Sn6Te5 (C2/m)

Sn6Te5 was built from Pb6Se5 (C2/m) by replacing Pb by Sn, then replacing Se by Te.

How was it computed?
We optimised the atoms and lattice with plane-wave r2SCAN in VASP, keeping the symmetry. We then ran the hybrid HSE06 (VASP) on the result. For comparison we relaxed it with PBEsol (GPAW) and the machine-learned potential PET-OMAD-S.

Computing times, on virtual CPUs of a shared Intel Xeon server
Method | k-points | One run
r2SCAN (VASP) | 6×6×5 | not given
r2SCAN (GPAW) | 6×6×5 | 12 min on 8 CPUs
PBEsol (GPAW) | 6×6×5 | 3.9 min on 8 CPUs
MS0 (VASP) | 6×6×5 | not given
HSE06 (VASP) | 6×6×6 | not given
PET-OMAD-S | n/a | under 1 s on 1 CPU
One run is the wall time to compute the 11-atom cell from scratch, at fixed geometry with those k-points, plus any analysis of its bands, orbitals and charges, which differs between methods. HSE06 (VASP) takes its exact exchange from every second k-point along each axis.

A machine-learned potential finds that this structure, once disturbed, distorts and gains at least 40 meV per atom. HSE06 tends to make a metal's bands too wide and its moments too large, so a GGA is often nearer to measurement. The density of states is a broadened average over interpolated bands, and can be 20% or more from the value at the Fermi level itself.

Where are the atoms?
The crystal is monoclinic, C2/m (No. 12), with a = 7.348 Å, b = 13.717 Å, c = 7.593 Å, β = 112.4°. Its sites are Te 2a (0, 0, 0), 4g (0, 0.3015, 0), 4h (0, 0.1540, 1/2); Sn 4i (0.720, 0, 0.236), 8j (0.288, 0.1534, 0.273).

What is known of its stability?
At 0 K, PET-OMAD-S finds no imaginary vibration at the zone centre.

What does the calculation predict?
Property | Method and value
Formation energy (eV/atom) | r2SCAN gives −0.093, PBEsol gives −0.152, PET-OMAD-S gives −0.178
Volume per atom (Å³) | r2SCAN gives 32.16, PBEsol gives 29.85, PET-OMAD-S gives 30.33
Bulk modulus (GPa) | PET-OMAD-S gives 22
Density of states within 0.4 eV of E_F (states/eV per atom) | r2SCAN gives 0.39, HSE06 gives 0.35, PBEsol gives 0.39

It has no band gap in r2SCAN. It has none in HSE06 either.